Relaxed structures: Zr2PdNi3Al2

In Zr2PdNi3Al2, every Ni atom was replaced by Cu, Pt or Au. Each began in the structure of Zr2PdNi3Al2, and the atoms and the lattice relaxed within its symmetry.

Zr2PdNi3Al2 (P3m1), relaxed in optB86b-vdW (VASP):
{"group": "P3m1", "cell": {"a": 4.133, "c": 8.2}, "sites": [["Al", "1c", "2/3", "1/3", 0.2418], ["Al", "1c", "2/3", "1/3", 0.7228], ["Ni", "1a", 0, 0, 0.3234], ["Ni", "1a", 0, 0, 0.6488], ["Ni", "1b", "1/3", "2/3", 0.1597], ["Pd", "1b", "1/3", "2/3", 0.8265], ["Zr", "1a", 0, 0, 0.0004], ["Zr", "1b", "1/3", "2/3", 0.4809]]}

Zr2PdNi3Al2 (P3m1), relaxed in OFR2 (VASP):
{"group": "P3m1", "cell": {"a": 4.11, "c": 8.177}, "sites": [["Al", "1c", "2/3", "1/3", 0.242], ["Al", "1c", "2/3", "1/3", 0.7227], ["Ni", "1a", 0, 0, 0.3229], ["Ni", "1a", 0, 0, 0.6491], ["Ni", "1b", "1/3", "2/3", 0.1599], ["Pd", "1b", "1/3", "2/3", 0.8264], ["Zr", "1a", 0, 0, 0.0001], ["Zr", "1b", "1/3", "2/3", 0.4812]]}

Zr2PdNi3Al2 (P3m1), relaxed in r2SCAN+SOC (our DFT code):
{"group": "P3m1", "cell": {"a": 4.123, "c": 8.232}, "sites": [["Al", "1c", "2/3", "1/3", 0.2421], ["Al", "1c", "2/3", "1/3", 0.7227], ["Ni", "1a", 0, 0, 0.3219], ["Ni", "1a", 0, 0, 0.6494], ["Ni", "1b", "1/3", "2/3", 0.1608], ["Pd", "1b", "1/3", "2/3", 0.8259], ["Zr", "1a", 0, 0, 0.0006], ["Zr", "1b", "1/3", "2/3", 0.481]]}

Zr2PdNi3Al2 (P3m1), relaxed in HSE06 (our DFT code):
{"group": "P3m1", "cell": {"a": 4.116, "c": 8.227}, "sites": [["Al", "1c", "2/3", "1/3", 0.2416], ["Al", "1c", "2/3", "1/3", 0.724], ["Ni", "1a", 0, 0, 0.3203], ["Ni", "1a", 0, 0, 0.6501], ["Ni", "1b", "1/3", "2/3", 0.162], ["Pd", "1b", "1/3", "2/3", 0.8254], ["Zr", "1a", 0, 0, 0.9997], ["Zr", "1b", "1/3", "2/3", 0.4812]]}

Zr2PdNi3Al2 (P3m1), relaxed in HISS (our DFT code):
{"group": "P3m1", "cell": {"a": 4.098, "c": 8.241}, "sites": [["Al", "1c", "2/3", "1/3", 0.2418], ["Al", "1c", "2/3", "1/3", 0.7235], ["Ni", "1a", 0, 0, 0.3197], ["Ni", "1a", 0, 0, 0.6505], ["Ni", "1b", "1/3", "2/3", 0.1625], ["Pd", "1b", "1/3", "2/3", 0.8253], ["Zr", "1a", 0, 0, 0.0003], ["Zr", "1b", "1/3", "2/3", 0.4808]]}

Zr2PdCu3Al2 (P3m1), relaxed in r2SCAN+SOC (our DFT code):
{"group": "P3m1", "cell": {"a": 4.238, "c": 8.114}, "sites": [["Al", "1c", "2/3", "1/3", 0.2502], ["Al", "1c", "2/3", "1/3", 0.7245], ["Cu", "1a", 0, 0, 0.3275], ["Cu", "1a", 0, 0, 0.65], ["Cu", "1b", "1/3", "2/3", 0.1545], ["Pd", "1b", "1/3", "2/3", 0.822], ["Zr", "1a", 0, 0, 0.9921], ["Zr", "1b", "1/3", "2/3", 0.4836]]}

Zr2PdCu3Al2 (P3m1), relaxed in HISS (our DFT code):
{"group": "P3m1", "cell": {"a": 4.248, "c": 8.095}, "sites": [["Al", "1c", "2/3", "1/3", 0.2524], ["Al", "1c", "2/3", "1/3", 0.728], ["Cu", "1a", 0, 0, 0.3268], ["Cu", "1a", 0, 0, 0.6498], ["Cu", "1b", "1/3", "2/3", 0.1537], ["Pd", "1b", "1/3", "2/3", 0.8202], ["Zr", "1a", 0, 0, 0.9899], ["Zr", "1b", "1/3", "2/3", 0.4837]]}

Zr2PdPt3Al2 (P3m1), relaxed in PBEsol (our DFT code):
{"group": "P3m1", "cell": {"a": 4.262, "c": 8.574}, "sites": [["Al", "1c", "2/3", "1/3", 0.2376], ["Al", "1c", "2/3", "1/3", 0.7334], ["Pd", "1b", "1/3", "2/3", 0.8243], ["Pt", "1a", 0, 0, 0.3261], ["Pt", "1a", 0, 0, 0.6548], ["Pt", "1b", "1/3", "2/3", 0.1494], ["Zr", "1a", 0, 0, 0.9907], ["Zr", "1b", "1/3", "2/3", 0.4881]]}

Zr2PdPt3Al2 (P3m1), relaxed in optB86b-vdW (VASP):
{"group": "P3m1", "cell": {"a": 4.28, "c": 8.643}, "sites": [["Al", "1c", "2/3", "1/3", 0.2377], ["Al", "1c", "2/3", "1/3", 0.7332], ["Pd", "1b", "1/3", "2/3", 0.8247], ["Pt", "1a", 0, 0, 0.3266], ["Pt", "1a", 0, 0, 0.6547], ["Pt", "1b", "1/3", "2/3", 0.1487], ["Zr", "1a", 0, 0, 0.9908], ["Zr", "1b", "1/3", "2/3", 0.488]]}

Zr2PdPt3Al2 (P3m1), relaxed in OFR2 (VASP):
{"group": "P3m1", "cell": {"a": 4.26, "c": 8.61}, "sites": [["Al", "1c", "2/3", "1/3", 0.2379], ["Al", "1c", "2/3", "1/3", 0.7331], ["Pd", "1b", "1/3", "2/3", 0.8245], ["Pt", "1a", 0, 0, 0.3266], ["Pt", "1a", 0, 0, 0.6547], ["Pt", "1b", "1/3", "2/3", 0.1487], ["Zr", "1a", 0, 0, 0.9909], ["Zr", "1b", "1/3", "2/3", 0.488]]}

Zr2PdPt3Al2 (P3m1), relaxed in r2SCAN+SOC (our DFT code):
{"group": "P3m1", "cell": {"a": 4.272, "c": 8.656}, "sites": [["Al", "1c", "2/3", "1/3", 0.2377], ["Al", "1c", "2/3", "1/3", 0.7323], ["Pd", "1b", "1/3", "2/3", 0.8245], ["Pt", "1a", 0, 0, 0.3264], ["Pt", "1a", 0, 0, 0.6549], ["Pt", "1b", "1/3", "2/3", 0.1493], ["Zr", "1a", 0, 0, 0.9915], ["Zr", "1b", "1/3", "2/3", 0.4878]]}

Zr2PdPt3Al2 (P3m1), relaxed in HSE06 (our DFT code):
{"group": "P3m1", "cell": {"a": 4.267, "c": 8.644}, "sites": [["Al", "1c", "2/3", "1/3", 0.2377], ["Al", "1c", "2/3", "1/3", 0.732], ["Pd", "1b", "1/3", "2/3", 0.8235], ["Pt", "1a", 0, 0, 0.3258], ["Pt", "1a", 0, 0, 0.6555], ["Pt", "1b", "1/3", "2/3", 0.1503], ["Zr", "1a", 0, 0, 0.9924], ["Zr", "1b", "1/3", "2/3", 0.487]]}

Zr2PdPt3Al2 (P3m1), relaxed in HISS (our DFT code):
{"group": "P3m1", "cell": {"a": 4.258, "c": 8.637}, "sites": [["Al", "1c", "2/3", "1/3", 0.2376], ["Al", "1c", "2/3", "1/3", 0.7314], ["Pd", "1b", "1/3", "2/3", 0.8233], ["Pt", "1a", 0, 0, 0.3257], ["Pt", "1a", 0, 0, 0.6557], ["Pt", "1b", "1/3", "2/3", 0.1509], ["Zr", "1a", 0, 0, 0.9932], ["Zr", "1b", "1/3", "2/3", 0.4867]]}

Zr2PdAu3Al2 (P3m1), relaxed in r2SCAN+SOC (our DFT code):
{"group": "P3m1", "cell": {"a": 4.397, "c": 8.611}, "sites": [["Al", "1c", "2/3", "1/3", 0.2342], ["Al", "1c", "2/3", "1/3", 0.752], ["Au", "1a", 0, 0, 0.3292], ["Au", "1a", 0, 0, 0.6564], ["Au", "1b", "1/3", "2/3", 0.1425], ["Pd", "1b", "1/3", "2/3", 0.816], ["Zr", "1a", 0, 0, 0.9854], ["Zr", "1b", "1/3", "2/3", 0.4888]]}

Zr2PdAu3Al2 (P3m1), relaxed in HISS (our DFT code):
{"group": "P3m1", "cell": {"a": 4.408, "c": 8.537}, "sites": [["Al", "1c", "2/3", "1/3", 0.2321], ["Al", "1c", "2/3", "1/3", 0.7533], ["Au", "1a", 0, 0, 0.3275], ["Au", "1a", 0, 0, 0.656], ["Au", "1b", "1/3", "2/3", 0.145], ["Pd", "1b", "1/3", "2/3", 0.8155], ["Zr", "1a", 0, 0, 0.9848], ["Zr", "1b", "1/3", "2/3", 0.4903]]}

Zr2PdPt3Al2 (P3m1), held on the lattice of Zr2PdNi3Al2, relaxed in r2SCAN (our DFT code):
{"group": "P3m1", "cell": {"a": 4.123, "c": 8.232}, "sites": [["Al", "1c", "2/3", "1/3", 0.2371], ["Al", "1c", "2/3", "1/3", 0.7356], ["Pd", "1b", "1/3", "2/3", 0.8246], ["Pt", "1a", 0, 0, 0.3263], ["Pt", "1a", 0, 0, 0.6542], ["Pt", "1b", "1/3", "2/3", 0.1488], ["Zr", "1a", 0, 0, 0.9893], ["Zr", "1b", "1/3", "2/3", 0.4886]]}

Zr2PdPt3Al2 (P3m1), held on the lattice of Zr2PdNi3Al2, relaxed in PBEsol (our DFT code):
{"group": "P3m1", "cell": {"a": 4.114, "c": 8.134}, "sites": [["Al", "1c", "2/3", "1/3", 0.237], ["Al", "1c", "2/3", "1/3", 0.7363], ["Pd", "1b", "1/3", "2/3", 0.8244], ["Pt", "1a", 0, 0, 0.3261], ["Pt", "1a", 0, 0, 0.654], ["Pt", "1b", "1/3", "2/3", 0.149], ["Zr", "1a", 0, 0, 0.989], ["Zr", "1b", "1/3", "2/3", 0.4886]]}

Zr2PdPt3Al2 (P3m1), held on the lattice of Zr2PdNi3Al2, relaxed in r2SCAN+SOC (our DFT code):
{"group": "P3m1", "cell": {"a": 4.123, "c": 8.232}, "sites": [["Al", "1c", "2/3", "1/3", 0.2371], ["Al", "1c", "2/3", "1/3", 0.7351], ["Pd", "1b", "1/3", "2/3", 0.8247], ["Pt", "1a", 0, 0, 0.3264], ["Pt", "1a", 0, 0, 0.6541], ["Pt", "1b", "1/3", "2/3", 0.149], ["Zr", "1a", 0, 0, 0.9895], ["Zr", "1b", "1/3", "2/3", 0.4884]]}

Zr2PdPt3Al2 (P3m1), held on the lattice of Zr2PdNi3Al2, relaxed in HSE06 (our DFT code):
{"group": "P3m1", "cell": {"a": 4.116, "c": 8.226}, "sites": [["Al", "1c", "2/3", "1/3", 0.237], ["Al", "1c", "2/3", "1/3", 0.7351], ["Pd", "1b", "1/3", "2/3", 0.8241], ["Pt", "1a", 0, 0, 0.3259], ["Pt", "1a", 0, 0, 0.6545], ["Pt", "1b", "1/3", "2/3", 0.1497], ["Zr", "1a", 0, 0, 0.9896], ["Zr", "1b", "1/3", "2/3", 0.4884]]}

Zr2PdPt3Al2 (P3m1), held on the lattice of Zr2PdNi3Al2, relaxed in HISS (our DFT code):
{"group": "P3m1", "cell": {"a": 4.098, "c": 8.24}, "sites": [["Al", "1c", "2/3", "1/3", 0.2368], ["Al", "1c", "2/3", "1/3", 0.7346], ["Pd", "1b", "1/3", "2/3", 0.8241], ["Pt", "1a", 0, 0, 0.3259], ["Pt", "1a", 0, 0, 0.6546], ["Pt", "1b", "1/3", "2/3", 0.1501], ["Zr", "1a", 0, 0, 0.99], ["Zr", "1b", "1/3", "2/3", 0.4883]]}
